Relaxed structures: Li2TaNbO6

In Li2TaNbO6, one Ta atom in 4 was replaced by Mo or W. All runs used one cell of 40 atoms, in which the atoms and the lattice relaxed.

Mo substituting for Ta in Li2TaNbO6 (R3), 1 in 4, spin-polarized, relaxed in PBE (VASP):
{"group": "R3", "cell": {"a": 10.364, "c": 13.94}, "sites": [["Li", "3a", 0, 0, 0.2207], ["Li", "3a", 0, 0, 0.7192], ["Li", "9b", 0, 0.4985, 0.2218], ["Li", "9b", 0.0012, 0.5002, 0.7183], ["Mo", "3a", 0, 0, 0.0023], ["Nb", "3a", 0, 0, 0.5014], ["Nb", "9b", 0.167, 0.3346, 0.8352], ["O", "9b", 0.0224, 0.8555, 0.9352], ["O", "9b", 0.0236, 0.1709, 0.4354], ["O", "9b", 0.024, 0.6716, 0.4357], ["O", "9b", 0.0246, 0.3533, 0.9353], ["O", "9b", 0.1469, 0.4753, 0.4356], ["O", "9b", 0.1471, 0.6725, 0.9357], ["O", "9b", 0.1613, 0.1432, 0.6024], ["O", "9b", 0.1624, 0.022, 0.1003], ["Ta", "9b", 0.1666, 0.8323, 0.3364]]}

W substituting for Ta in Li2TaNbO6 (R3), 1 in 4, spin-polarized, relaxed in PBE (VASP):
{"group": "R3", "cell": {"a": 10.38, "c": 13.907}, "sites": [["Li", "3a", 0, 0, 0.2283], ["Li", "3a", 0, 0, 0.7196], ["Li", "9b", 0.0004, 0.497, 0.2219], ["Li", "9b", 0.1656, 0.3342, 0.054], ["Nb", "3a", 0, 0, 0.5012], ["Nb", "9b", 0.0021, 0.5029, 0.5051], ["O", "9b", 0.0232, 0.6722, 0.4352], ["O", "9b", 0.0232, 0.1703, 0.4349], ["O", "9b", 0.025, 0.8591, 0.9331], ["O", "9b", 0.026, 0.3562, 0.9334], ["O", "9b", 0.1448, 0.4733, 0.4343], ["O", "9b", 0.1477, 0.6723, 0.935], ["O", "9b", 0.1609, 0.1439, 0.6023], ["O", "9b", 0.1634, 0.0257, 0.0963], ["Ta", "9b", 0.1666, 0.8307, 0.3371], ["W", "3a", 0, 0, 0.0083]]}
